Relaxed structures: TiAl2

In TiAl2, every Ti atom was replaced by Ta or W. Each began in the structure of TiAl2, and the atoms and the lattice relaxed within its symmetry.

TaAl2 (Cmmm), relaxed in PBEsol:
{"group": "Cmmm", "cell": {"a": 3.903, "b": 12.248, "c": 3.97}, "sites": [["Al", "2b", 0, 0.5, 0], ["Al", "2d", 0, 0, 0.5], ["Al", "4j", 0, 0.3263, 0.5], ["Ta", "4i", 0, 0.155, 0]]}

WAl2 (Cmmm), relaxed in PBEsol:
{"group": "Cmmm", "cell": {"a": 3.646, "b": 11.904, "c": 4.139}, "sites": [["Al", "2b", 0, 0.5, 0], ["Al", "2d", 0, 0, 0.5], ["Al", "4j", 0, 0.331, 0.5], ["W", "4i", 0, 0.1649, 0]]}

WAl2 (Cmmm), held on the lattice of TiAl2, relaxed in PBEsol:
{"group": "Cmmm", "cell": {"a": 3.9, "b": 12.054, "c": 3.972}, "sites": [["Al", "2b", 0, 0.5, 0], ["Al", "2d", 0, 0, 0.5], ["Al", "4j", 0, 0.3283, 0.5], ["W", "4i", 0, 0.1635, 0]]}
